Hf5PbSe8 (C2/m)

This crystal was built from Sn3Se4 (R-3m) by replacing 16.7% of the Sn by Pb in an ordered pattern, then replacing Sn by Hf.

The geometry is from r2SCAN+rVV10 (our DFT code, 500 eV cutoff) under symmetry constraints. Single-point runs followed with the hybrid HSE06 (our DFT code). Values from rVV10 (our DFT code) follow a separate relaxation.

Computing times, on virtual CPUs of a shared AMD EPYC server
Method | k-points | One run
r2SCAN+rVV10 (our DFT code) | 7×4×7 | 2.3 min on 2 CPUs
r2SCAN+rVV10 (VASP) | 7×4×7 | not given
rVV10 (our DFT code) | 7×4×7 | 89 s on 2 CPUs
rMS-RPBEl (VASP) | 7×4×7 | not given
r2SCAN (our DFT code) | 7×4×7 | 71 s on 2 CPUs
HSE06 (our DFT code) | 7×4×7 | 91 s on 16 CPUs
One run is the wall time to compute the 14-atom cell from scratch, at fixed geometry with those k-points, plus any analysis of its bands, orbitals and charges, which differs between methods.

An atom moved by 1.7 Å as the cell relaxed, so its bonds may not be those that it was built with. The cell's proportions changed by 42% as it relaxed. HSE06 tends to make a metal's bands too wide and its moments too large, so a GGA is often nearer to measurement. The density of states is a broadened average over interpolated bands, and can be 20% or more from the value at the Fermi level itself.

{"space_group": "C2/m (No. 12)", "abc_angstrom": [28.293, 3.613, 6.354], "angles": [90, 95.14, 90], "sites": [["Se", "4i", 0.1955, 0, 0.398], ["Se", "4i", 0.3062, 0, 0.0995], ["Se", "4i", 0.0754, 0, 0.6735], ["Se", "4i", 0.5795, 0, 0.1998], ["Pb", "2a", 0, 0, 0], ["Hf", "2d", 0, 0.5, 0.5], ["Hf", "4i", 0.3607, 0, 0.4557], ["Hf", "4i", 0.1377, 0, 0.0483]]}

Formation energy (eV/atom): r2SCAN+rVV10 gives −1.166, rVV10 gives −0.938
Volume per atom (Å³): r2SCAN+rVV10 gives 23.10, rVV10 gives 24.08
Density of states within 0.4 eV of E_F (states/eV per atom): r2SCAN+rVV10 gives 0.43, HSE06 gives 0.36, rVV10 gives 0.49

It has no band gap in r2SCAN+rVV10, and the states at the Fermi level are mainly Hf d. It has none in HSE06 either.